Relaxed structures: Sc2Cu3Al

One point defect at a time was put into Sc2Cu3Al: Al vacancy; Al-on-Sc antisite. The perfect cell has 36 atoms. Its lattice was held, and the atoms relaxed.

Sc2Cu3Al (P63/mmc), relaxed in r2SCAN:
{"group": "P6_3/mmc", "cell": {"a": 5.145, "c": 8.071}, "sites": [["Al", "2a", 0, 0, 0], ["Cu", "6h", 0.1702, 0.3404, 0.75], ["Sc", "4f", "1/3", "2/3", 0.0556]]}

Sc2Cu3Al (P63/mmc), relaxed in PBEsol:
{"group": "P6_3/mmc", "cell": {"a": 5.115, "c": 8.021}, "sites": [["Al", "2a", 0, 0, 0], ["Cu", "6h", 0.1704, 0.3408, 0.25], ["Sc", "4f", "1/3", "2/3", 0.555]]}

A neutral Al vacancy in Sc2Cu3Al (P63/mmc), 36-atom cell, relaxed in r2SCAN:
{"group": "R-3", "cell": {"a": 8.912, "c": 24.214}, "sites": [["Al", "3b", 0, 0, 0.5], ["Al", "6c", 0, 0, 0.1681], ["Al", "6c", 0, 0, 0.3331], ["Cu", "18f", 0.0005, 0.8348, 0.0827], ["Cu", "18f", 0.003, 0.8289, 0.7495], ["Cu", "18f", 0.0037, 0.1732, 0.5838], ["Sc", "18f", 0, 0.3331, 0.6853], ["Sc", "18f", 0.0002, 0.3341, 0.1479]]}

A neutral Al vacancy in Sc2Cu3Al (P63/mmc), 36-atom cell, relaxed in PBEsol:
{"group": "R-3", "cell": {"a": 8.859, "c": 24.063}, "sites": [["Al", "3b", 0, 0, 0.5], ["Al", "6c", 0, 0, 0.1678], ["Al", "6c", 0, 0, 0.3331], ["Cu", "18f", 0.0004, 0.8348, 0.0822], ["Cu", "18f", 0.003, 0.8288, 0.7495], ["Cu", "18f", 0.0036, 0.1734, 0.5838], ["Sc", "18f", 0.0001, 0.6664, 0.6476], ["Sc", "18f", 0.0002, 0.6658, 0.851]]}

A neutral Al-on-Sc antisite in Sc2Cu3Al (P63/mmc), 36-atom cell, relaxed in r2SCAN:
{"group": "R3", "cell": {"a": 8.912, "c": 24.214}, "sites": [["Al", "3a", 0, 0, 0.3527], ["Al", "9b", 0, 0.6656, 0.3333], ["Al", "9b", 0.0002, 0.6682, 0.167], ["Cu", "9b", 0.0003, 0.8395, 0.2509], ["Cu", "9b", 0.0005, 0.4962, 0.0834], ["Cu", "9b", 0.0012, 0.4968, 0.7503], ["Cu", "9b", 0.0019, 0.8371, 0.9166], ["Cu", "9b", 0.1638, 0.3337, 0.7499], ["Cu", "9b", 0.1649, 0.1625, 0.5834], ["Sc", "3a", 0, 0, 0.015], ["Sc", "3a", 0, 0, 0.1447], ["Sc", "3a", 0, 0, 0.4779], ["Sc", "3a", 0, 0, 0.6824], ["Sc", "3a", 0, 0, 0.8117], ["Sc", "9b", 0.0033, 0.3336, 0.5211], ["Sc", "9b", 0.0076, 0.3407, 0.9828]]}

A neutral Al-on-Sc antisite in Sc2Cu3Al (P63/mmc), 36-atom cell, relaxed in PBEsol:
{"group": "R3", "cell": {"a": 8.859, "c": 24.063}, "sites": [["Al", "3a", 0, 0, 0.0197], ["Al", "9b", 0.0003, 0.6684, 0.8337], ["Al", "9b", 0.0016, 0.6682, 0.3333], ["Cu", "9b", 0.0003, 0.8394, 0.9175], ["Cu", "9b", 0.0005, 0.4962, 0.7501], ["Cu", "9b", 0.0012, 0.4967, 0.4169], ["Cu", "9b", 0.0018, 0.8374, 0.5831], ["Cu", "9b", 0.1635, 0.3336, 0.4166], ["Cu", "9b", 0.1645, 0.1623, 0.25], ["Sc", "3a", 0, 0, 0.145], ["Sc", "3a", 0, 0, 0.3492], ["Sc", "3a", 0, 0, 0.4786], ["Sc", "3a", 0, 0, 0.6817], ["Sc", "3a", 0, 0, 0.8116], ["Sc", "9b", 0.0035, 0.3336, 0.1874], ["Sc", "9b", 0.0075, 0.3406, 0.6494]]}
